Relaxed structures: Na3Ag2Cl5

In Na3Ag2Cl5, every Ag atom was replaced by Li or In. Each began in the structure of Na3Ag2Cl5, and the atoms and the lattice relaxed within its symmetry.

Na3In2Cl5 (C2/m), relaxed in PBE (VASP):
{"group": "C2/m", "cell": {"a": 14.504, "b": 4.178, "c": 10.33, "beta": 119.58}, "sites": [["Cl", "2a", 0, 0, 0], ["Cl", "4i", 0.0641, 0.5, 0.3793], ["Cl", "4i", 0.2008, 0, 0.8157], ["In", "4i", 0.1977, 0, 0.3055], ["Na", "2c", 0, 0, 0.5], ["Na", "4i", 0.1077, 0.5, 0.9067]]}

Na3In2Cl5 (C2/m), held on the lattice of Na3Ag2Cl5, relaxed in PBE (VASP):
{"group": "C2/m", "cell": {"a": 13.143, "b": 4.031, "c": 9.803, "beta": 119.3}, "sites": [["Cl", "2a", 0, 0, 0], ["Cl", "4i", 0.0558, 0.5, 0.3703], ["Cl", "4i", 0.1956, 0, 0.8113], ["In", "4i", 0.2062, 0, 0.3205], ["Na", "2c", 0, 0, 0.5], ["Na", "4i", 0.1085, 0.5, 0.9204]]}
